Relaxed structures: Nb3MoRu2

One point defect at a time was put into Nb3MoRu2: Ru-on-Nb antisite (14-fold site); Ru vacancy; Nb-on-Ru antisite. The perfect cell has 24 atoms. Its lattice was held, and the atoms relaxed.

Nb3MoRu2 (P4/mmm), relaxed in rMS-RPBEl (VASP):
{"group": "P4/mmm", "cell": {"a": 3.183, "c": 9.49}, "sites": [["Mo", "1d", 0.5, 0.5, 0.5], ["Nb", "1a", 0, 0, 0], ["Nb", "2g", 0, 0, 0.3366], ["Ru", "2h", 0.5, 0.5, 0.1615]]}

A neutral Ru-on-Nb antisite (14-fold site) in Nb3MoRu2 (P4/mmm), 24-atom cell, relaxed in r2SCAN (VASP):
{"group": "I4mm", "cell": {"a": 6.376, "c": 19.011}, "sites": [["Mo", "8c", 0.2489, 0.2489, 0.749], ["Nb", "2a", 0, 0, 0.0159], ["Nb", "2a", 0, 0, 0.3274], ["Nb", "2a", 0, 0, 0.4948], ["Nb", "2a", 0, 0, 0.6706], ["Nb", "2a", 0, 0, 0.8381], ["Nb", "4b", 0, 0.5, 0.0009], ["Nb", "4b", 0, 0.5, 0.1676], ["Nb", "4b", 0, 0.5, 0.3308], ["Ru", "2a", 0, 0, 0.168], ["Ru", "8c", 0.2374, 0.2374, 0.5788], ["Ru", "8c", 0.2476, 0.2476, 0.9187]]}

A neutral Ru-on-Nb antisite (14-fold site) in Nb3MoRu2 (P4/mmm), 24-atom cell, relaxed in PBEsol (Quantum ESPRESSO):
{"group": "I4mm", "cell": {"a": 6.332, "c": 18.83}, "sites": [["Mo", "8c", 0.2486, 0.2486, 0.749], ["Nb", "2a", 0, 0, 0.016], ["Nb", "2a", 0, 0, 0.3271], ["Nb", "2a", 0, 0, 0.4936], ["Nb", "2a", 0, 0, 0.6705], ["Nb", "2a", 0, 0, 0.8382], ["Nb", "4b", 0, 0.5, 0.0011], ["Nb", "4b", 0, 0.5, 0.1673], ["Nb", "4b", 0, 0.5, 0.3312], ["Ru", "2a", 0, 0, 0.1672], ["Ru", "8c", 0.2366, 0.2366, 0.5795], ["Ru", "8c", 0.247, 0.247, 0.9186]]}

A neutral Ru-on-Nb antisite (14-fold site) in Nb3MoRu2 (P4/mmm), 24-atom cell, relaxed in rMS-RPBEl (VASP):
{"group": "I4mm", "cell": {"a": 6.366, "c": 18.979}, "sites": [["Mo", "8c", 0.2489, 0.2489, 0.749], ["Nb", "2a", 0, 0, 0.0153], ["Nb", "2a", 0, 0, 0.3273], ["Nb", "2a", 0, 0, 0.4947], ["Nb", "2a", 0, 0, 0.6706], ["Nb", "2a", 0, 0, 0.8378], ["Nb", "4b", 0, 0.5, 0.001], ["Nb", "4b", 0, 0.5, 0.1675], ["Nb", "4b", 0, 0.5, 0.3309], ["Ru", "2a", 0, 0, 0.1676], ["Ru", "8c", 0.2371, 0.2371, 0.5792], ["Ru", "8c", 0.2476, 0.2476, 0.9187]]}

A neutral Ru vacancy in Nb3MoRu2 (P4/mmm), 24-atom cell, relaxed in r2SCAN (VASP):
{"group": "I4mm", "cell": {"a": 6.376, "c": 19.011}, "sites": [["Mo", "2a", 0, 0, 0.5016], ["Mo", "2a", 0, 0, 0.9985], ["Mo", "4b", 0, 0.5, 0.4995], ["Nb", "8c", 0.2448, 0.2448, 0.2517], ["Nb", "8c", 0.2455, 0.2455, 0.4163], ["Nb", "8c", 0.2493, 0.2493, 0.0818], ["Ru", "2a", 0, 0, 0.1693], ["Ru", "2a", 0, 0, 0.6729], ["Ru", "2a", 0, 0, 0.8312], ["Ru", "4b", 0, 0.5, 0.1681], ["Ru", "4b", 0, 0.5, 0.3307]]}

A neutral Ru vacancy in Nb3MoRu2 (P4/mmm), 24-atom cell, relaxed in PBEsol (Quantum ESPRESSO):
{"group": "I4mm", "cell": {"a": 6.332, "c": 18.83}, "sites": [["Mo", "2a", 0, 0, 0.5018], ["Mo", "2a", 0, 0, 0.9983], ["Mo", "4b", 0, 0.5, 0.4995], ["Nb", "8c", 0.2445, 0.2445, 0.2516], ["Nb", "8c", 0.2456, 0.2456, 0.4161], ["Nb", "8c", 0.2494, 0.2494, 0.082], ["Ru", "2a", 0, 0, 0.1686], ["Ru", "2a", 0, 0, 0.6731], ["Ru", "2a", 0, 0, 0.8314], ["Ru", "4b", 0, 0.5, 0.168], ["Ru", "4b", 0, 0.5, 0.331]]}

A neutral Ru vacancy in Nb3MoRu2 (P4/mmm), 24-atom cell, relaxed in rMS-RPBEl (VASP):
{"group": "I4mm", "cell": {"a": 6.366, "c": 18.979}, "sites": [["Mo", "2a", 0, 0, 0.5018], ["Mo", "2a", 0, 0, 0.9983], ["Mo", "4b", 0, 0.5, 0.4995], ["Nb", "8c", 0.2445, 0.2445, 0.2517], ["Nb", "8c", 0.2455, 0.2455, 0.4162], ["Nb", "8c", 0.2494, 0.2494, 0.0819], ["Ru", "2a", 0, 0, 0.1686], ["Ru", "2a", 0, 0, 0.6729], ["Ru", "2a", 0, 0, 0.8312], ["Ru", "4b", 0, 0.5, 0.1681], ["Ru", "4b", 0, 0.5, 0.3309]]}

A neutral Nb-on-Ru antisite in Nb3MoRu2 (P4/mmm), 24-atom cell, relaxed in r2SCAN (VASP):
{"group": "I4mm", "cell": {"a": 6.376, "c": 19.011}, "sites": [["Mo", "2a", 0, 0, 0.5015], ["Mo", "2a", 0, 0, 0.9994], ["Mo", "4b", 0, 0.5, 0.0008], ["Nb", "2a", 0, 0, 0.3317], ["Nb", "8c", 0.2492, 0.2492, 0.2501], ["Nb", "8c", 0.2498, 0.2498, 0.9179], ["Nb", "8c", 0.25, 0.25, 0.0821], ["Ru", "2a", 0, 0, 0.1664], ["Ru", "2a", 0, 0, 0.6689], ["Ru", "2a", 0, 0, 0.8312], ["Ru", "4b", 0, 0.5, 0.1684], ["Ru", "4b", 0, 0.5, 0.3313]]}

A neutral Nb-on-Ru antisite in Nb3MoRu2 (P4/mmm), 24-atom cell, relaxed in PBEsol (Quantum ESPRESSO):
{"group": "I4mm", "cell": {"a": 6.332, "c": 18.83}, "sites": [["Mo", "2a", 0, 0, 0.5016], ["Mo", "2a", 0, 0, 0.9993], ["Mo", "4b", 0, 0.5, 0.0008], ["Nb", "2a", 0, 0, 0.3318], ["Nb", "8c", 0.2493, 0.2493, 0.25], ["Nb", "8c", 0.2498, 0.2498, 0.9178], ["Nb", "8c", 0.25, 0.25, 0.0822], ["Ru", "2a", 0, 0, 0.1661], ["Ru", "2a", 0, 0, 0.669], ["Ru", "2a", 0, 0, 0.8313], ["Ru", "4b", 0, 0.5, 0.1683], ["Ru", "4b", 0, 0.5, 0.3314]]}

A neutral Nb-on-Ru antisite in Nb3MoRu2 (P4/mmm), 24-atom cell, relaxed in rMS-RPBEl (VASP):
{"group": "I4mm", "cell": {"a": 6.366, "c": 18.979}, "sites": [["Mo", "2a", 0, 0, 0.5015], ["Mo", "2a", 0, 0, 0.9995], ["Mo", "4b", 0, 0.5, 0.0007], ["Nb", "2a", 0, 0, 0.3318], ["Nb", "8c", 0.2492, 0.2492, 0.2501], ["Nb", "8c", 0.2498, 0.2498, 0.9178], ["Nb", "8c", 0.25, 0.25, 0.0821], ["Ru", "2a", 0, 0, 0.1664], ["Ru", "2a", 0, 0, 0.6689], ["Ru", "2a", 0, 0, 0.8313], ["Ru", "4b", 0, 0.5, 0.1682], ["Ru", "4b", 0, 0.5, 0.3314]]}
